Relaxed structures: InBP2

In InBP2, one In atom in 9 was replaced by Zn or Ge. All runs used one cell of 36 atoms, in which the atoms and the lattice relaxed.

Zn substituting for In in InBP2 (P3m1), 1 in 9, relaxed in r2SCAN (VASP):
{"group": "R3m", "cell": {"a": 10.805, "c": 18.889}, "sites": [["B", "9b", 0.2194, 0.1097, 0.2798], ["B", "9b", 0.2214, 0.1107, 0.9497], ["B", "9b", 0.2221, 0.4441, 0.2811], ["In", "3a", 0, 0, 0.4504], ["In", "3a", 0, 0, 0.7835], ["In", "18c", 0.0042, 0.3364, 0.783], ["P", "3a", 0, 0, 0.2425], ["P", "3a", 0, 0, 0.5827], ["P", "3a", 0, 0, 0.916], ["P", "9b", 0.2071, 0.1036, 0.053], ["P", "9b", 0.2213, 0.1107, 0.3833], ["P", "9b", 0.2217, 0.4433, 0.3843], ["P", "18c", 0.0002, 0.3335, 0.5827], ["Zn", "3a", 0, 0, 0.1173]]}

Zn substituting for In in InBP2 (P3m1), 1 in 9, relaxed in PBEsol (VASP):
{"group": "R3m", "cell": {"a": 10.693, "c": 18.877}, "sites": [["B", "9b", 0.2197, 0.1099, 0.946], ["B", "9b", 0.2214, 0.1107, 0.6157], ["B", "9b", 0.2221, 0.4442, 0.947], ["In", "3a", 0, 0, 0.1179], ["In", "3a", 0, 0, 0.4508], ["In", "18c", 0.0046, 0.3363, 0.4504], ["P", "3a", 0, 0, 0.2498], ["P", "3a", 0, 0, 0.583], ["P", "3a", 0, 0, 0.9098], ["P", "9b", 0.2054, 0.1027, 0.7189], ["P", "9b", 0.2216, 0.4431, 0.0501], ["P", "9b", 0.2216, 0.1108, 0.0494], ["P", "18c", 0.0004, 0.3336, 0.2498], ["Zn", "3a", 0, 0, 0.7857]]}

Ge substituting for In in InBP2 (P3m1), 1 in 9, relaxed in r2SCAN (VASP):
{"group": "R3m", "cell": {"a": 10.861, "c": 18.889}, "sites": [["B", "9b", 0.2199, 0.11, 0.6161], ["B", "9b", 0.2209, 0.4417, 0.6123], ["B", "9b", 0.2221, 0.4442, 0.9485], ["Ge", "3a", 0, 0, 0.7744], ["In", "3a", 0, 0, 0.1159], ["In", "3a", 0, 0, 0.4511], ["In", "18c", 0.0024, 0.3347, 0.7837], ["P", "3a", 0, 0, 0.2493], ["P", "3a", 0, 0, 0.584], ["P", "3a", 0, 0, 0.9094], ["P", "9b", 0.2146, 0.1073, 0.7205], ["P", "9b", 0.2215, 0.1107, 0.0491], ["P", "9b", 0.2218, 0.1109, 0.3851], ["P", "18c", 0.0011, 0.3341, 0.2499]]}

Ge substituting for In in InBP2 (P3m1), 1 in 9, relaxed in PBEsol (VASP):
{"group": "R3m", "cell": {"a": 10.759, "c": 18.861}, "sites": [["B", "9b", 0.2211, 0.1106, 0.9492], ["B", "9b", 0.2216, 0.4431, 0.9446], ["B", "9b", 0.2222, 0.4443, 0.2812], ["Ge", "3a", 0, 0, 0.108], ["In", "3a", 0, 0, 0.4501], ["In", "3a", 0, 0, 0.7857], ["In", "18c", 0.0031, 0.3356, 0.1177], ["P", "3a", 0, 0, 0.2428], ["P", "3a", 0, 0, 0.5833], ["P", "3a", 0, 0, 0.9184], ["P", "9b", 0.2161, 0.108, 0.0535], ["P", "9b", 0.221, 0.1105, 0.3813], ["P", "9b", 0.2213, 0.1106, 0.7178], ["P", "18c", 0.0009, 0.3335, 0.5837]]}
